Relaxed structures: ScCuO2

Biaxial strain was applied to ScCuO2 in the (10-10) plane. Positive strain is tensile. The atoms and the rest of the lattice relaxed, so that the only stress is the imposed one.

ScCuO2 (P63/mmc), -2.4% biaxial strain in the (10-10) plane, relaxed in PBEsol:
{"group": "Cmcm", "cell": {"a": 3.126, "b": 5.663, "c": 11.014}, "sites": [["Cu", "4c", 0, 0.3322, 0.75], ["O", "8f", 0, 0.3305, 0.5884], ["Sc", "4a", 0, 0, 0]]}

ScCuO2 (P63/mmc), -1.2% biaxial strain in the (10-10) plane, relaxed in PBEsol:
{"group": "Cmcm", "cell": {"a": 3.164, "b": 5.604, "c": 11.149}, "sites": [["Cu", "4c", 0, 0.3327, 0.75], ["O", "8f", 0, 0.3319, 0.589], ["Sc", "4a", 0, 0, 0]]}

ScCuO2 (P63/mmc), +1.2% biaxial strain in the (10-10) plane, relaxed in PBEsol:
{"group": "Cmcm", "cell": {"a": 3.241, "b": 5.493, "c": 11.42}, "sites": [["Cu", "4c", 0, 0.334, 0.75], ["O", "8f", 0, 0.3346, 0.5899], ["Sc", "4a", 0, 0, 0]]}

ScCuO2 (P63/mmc), +2.4% biaxial strain in the (10-10) plane, relaxed in PBEsol:
{"group": "Cmcm", "cell": {"a": 3.28, "b": 5.441, "c": 11.555}, "sites": [["Cu", "4c", 0, 0.3347, 0.75], ["O", "8f", 0, 0.3358, 0.5903], ["Sc", "4a", 0, 0, 0]]}

ScCuO2 (P63/mmc), +2.4% biaxial strain in the (10-10) plane, other dimensions held, relaxed in PBEsol:
{"group": "Cmcm", "cell": {"a": 3.28, "b": 5.547, "c": 11.555}, "sites": [["Cu", "4c", 0, 0.3339, 0.75], ["O", "8f", 0, 0.3344, 0.5898], ["Sc", "4a", 0, 0, 0]]}
